Relaxed structures: Y3Lu3Ta2O14

In Y3Lu3Ta2O14, every Lu atom was replaced by Al, Sc or La. Each began in the structure of Y3Lu3Ta2O14, and the atoms and the lattice relaxed within its symmetry.

Y3Al3Ta2O14 (C2), relaxed in PBEsol (VASP):
{"group": "C2", "cell": {"a": 11.588, "b": 7.772, "c": 7.022, "beta": 108.54}, "sites": [["Al", "2b", 0, 0.3931, 0.5], ["Al", "4c", 0.2048, 0.3074, 0.3202], ["O", "4c", 0.0278, 0.0418, 0.733], ["O", "4c", 0.0507, 0.4475, 0.7569], ["O", "4c", 0.1124, 0.8151, 0.0322], ["O", "4c", 0.1348, 0.7714, 0.5425], ["O", "4c", 0.1396, 0.2813, 0.5128], ["O", "4c", 0.1404, 0.1613, 0.1147], ["O", "4c", 0.1996, 0.4986, 0.1853], ["Ta", "2a", 0, 0.0025, 0], ["Ta", "2b", 0, 0.9086, 0.5], ["Y", "2a", 0, 0.5668, 0], ["Y", "4c", 0.2007, 0.24, 0.8436]]}

Y3Sc3Ta2O14 (C2), relaxed in PBEsol (VASP):
{"group": "C2", "cell": {"a": 10.203, "b": 7.345, "c": 7.24, "beta": 90.39}, "sites": [["O", "4c", 0.0755, 0.0015, 0.7504], ["O", "4c", 0.1215, 0.2113, 0.4659], ["O", "4c", 0.1262, 0.5101, 0.733], ["O", "4c", 0.1264, 0.789, 0.0156], ["O", "4c", 0.13, 0.18, 0.0602], ["O", "4c", 0.1341, 0.8198, 0.4604], ["O", "4c", 0.1431, 0.4935, 0.2565], ["Sc", "2b", 0, 0.4523, 0.5], ["Sc", "4c", 0.2363, 0.7706, 0.7349], ["Ta", "2a", 0, 0.9997, 0], ["Ta", "2b", 0, 0.9954, 0.5], ["Y", "2a", 0, 0.5327, 0], ["Y", "4c", 0.2304, 0.2343, 0.7571]]}

Y3La3Ta2O14 (C2), relaxed in PBEsol (VASP):
{"group": "C2", "cell": {"a": 10.672, "b": 7.617, "c": 7.591, "beta": 90.01}, "sites": [["La", "2b", 0, 0.4796, 0.5], ["La", "4c", 0.2334, 0.7638, 0.7447], ["O", "4c", 0.0603, 0.9983, 0.75], ["O", "4c", 0.12, 0.7975, 0.0329], ["O", "4c", 0.1233, 0.2045, 0.4904], ["O", "4c", 0.1263, 0.8252, 0.448], ["O", "4c", 0.1278, 0.489, 0.7664], ["O", "4c", 0.1285, 0.1778, 0.0282], ["O", "4c", 0.1376, 0.5045, 0.2416], ["Ta", "2a", 0, 0.9992, 0], ["Ta", "2b", 0, 0.9999, 0.5], ["Y", "2a", 0, 0.5361, 0], ["Y", "4c", 0.2314, 0.2321, 0.7618]]}

Y3Sc3Ta2O14 (C2), held on the lattice of Y3Lu3Ta2O14, relaxed in r2SCAN (VASP):
{"group": "C2", "cell": {"a": 10.423, "b": 7.475, "c": 7.384, "beta": 90.04}, "sites": [["O", "4c", 0.069, 0.0055, 0.7499], ["O", "4c", 0.1208, 0.2101, 0.4661], ["O", "4c", 0.1238, 0.5079, 0.733], ["O", "4c", 0.1252, 0.7921, 0.0168], ["O", "4c", 0.131, 0.176, 0.0565], ["O", "4c", 0.1344, 0.8245, 0.4623], ["O", "4c", 0.1466, 0.4922, 0.2538], ["Sc", "2b", 0, 0.446, 0.5], ["Sc", "4c", 0.241, 0.768, 0.7369], ["Ta", "2a", 0, 0.0008, 0], ["Ta", "2b", 0, 0.9931, 0.5], ["Y", "2a", 0, 0.5387, 0], ["Y", "4c", 0.2314, 0.2344, 0.756]]}

Y3Sc3Ta2O14 (C2), held on the lattice of Y3Lu3Ta2O14, relaxed in PBEsol (VASP):
{"group": "C2", "cell": {"a": 10.371, "b": 7.445, "c": 7.347, "beta": 90.06}, "sites": [["O", "4c", 0.0714, 0.005, 0.7498], ["O", "4c", 0.1209, 0.2113, 0.4662], ["O", "4c", 0.1229, 0.5072, 0.7328], ["O", "4c", 0.1255, 0.7908, 0.0162], ["O", "4c", 0.1314, 0.175, 0.0592], ["O", "4c", 0.1349, 0.8246, 0.4603], ["O", "4c", 0.1468, 0.4923, 0.2529], ["Sc", "2b", 0, 0.4448, 0.5], ["Sc", "4c", 0.2401, 0.7698, 0.7362], ["Ta", "2a", 0, 0.0006, 0], ["Ta", "2b", 0, 0.9936, 0.5], ["Y", "2a", 0, 0.54, 0], ["Y", "4c", 0.2307, 0.2344, 0.757]]}
